Relaxed structures: InAlPSb

In InAlPSb, one Al atom in 9 was replaced by Mg, Zn or Pb. All runs used one cell of 36 atoms, in which the atoms and the lattice relaxed.

Mg substituting for Al in InAlPSb (P3m1), 1 in 9, relaxed in PBEsol (VASP):
{"group": "R3m", "cell": {"a": 12.722, "c": 21.074}, "sites": [["Al", "3a", 0, 0, 0.0512], ["Al", "3a", 0, 0, 0.7189], ["Al", "18c", 0.002, 0.3343, 0.0518], ["In", "9b", 0.2212, 0.1106, 0.2308], ["In", "9b", 0.2213, 0.4427, 0.2347], ["In", "9b", 0.2218, 0.4436, 0.5667], ["Mg", "3a", 0, 0, 0.3822], ["P", "3a", 0, 0, 0.2653], ["P", "3a", 0, 0, 0.6063], ["P", "3a", 0, 0, 0.9384], ["P", "18c", 0.0018, 0.3338, 0.9393], ["Sb", "9b", 0.2198, 0.4396, 0.1021], ["Sb", "9b", 0.2216, 0.4433, 0.7638], ["Sb", "9b", 0.2218, 0.4436, 0.4322]]}

Zn substituting for Al in InAlPSb (P3m1), 1 in 9, relaxed in PBEsol (VASP):
{"group": "R3m", "cell": {"a": 12.682, "c": 20.992}, "sites": [["Al", "3a", 0, 0, 0.0515], ["Al", "3a", 0, 0, 0.7183], ["Al", "18c", 0.0024, 0.3346, 0.0518], ["In", "9b", 0.2196, 0.1098, 0.2328], ["In", "9b", 0.2219, 0.4438, 0.5666], ["In", "9b", 0.2219, 0.4438, 0.2326], ["P", "3a", 0, 0, 0.2726], ["P", "3a", 0, 0, 0.6057], ["P", "3a", 0, 0, 0.9386], ["P", "18c", 0.0009, 0.3339, 0.939], ["Sb", "9b", 0.2173, 0.1087, 0.4323], ["Sb", "9b", 0.2219, 0.4438, 0.4322], ["Sb", "9b", 0.222, 0.444, 0.7651], ["Zn", "3a", 0, 0, 0.3833]]}

Pb substituting for Al in InAlPSb (P3m1), 1 in 9, relaxed in PBEsol (VASP):
{"group": "R3m", "cell": {"a": 12.862, "c": 20.932}, "sites": [["Al", "3a", 0, 0, 0.0515], ["Al", "3a", 0, 0, 0.7178], ["Al", "18c", 0.0015, 0.3374, 0.3845], ["In", "9b", 0.2212, 0.4423, 0.2363], ["In", "9b", 0.2215, 0.4431, 0.899], ["In", "9b", 0.2218, 0.1109, 0.8999], ["P", "3a", 0, 0, 0.2648], ["P", "3a", 0, 0, 0.6037], ["P", "3a", 0, 0, 0.9378], ["P", "18c", 0.0006, 0.3327, 0.9381], ["Pb", "3a", 0, 0, 0.3921], ["Sb", "9b", 0.211, 0.422, 0.102], ["Sb", "9b", 0.2218, 0.1109, 0.0974], ["Sb", "9b", 0.2218, 0.1109, 0.7643]]}
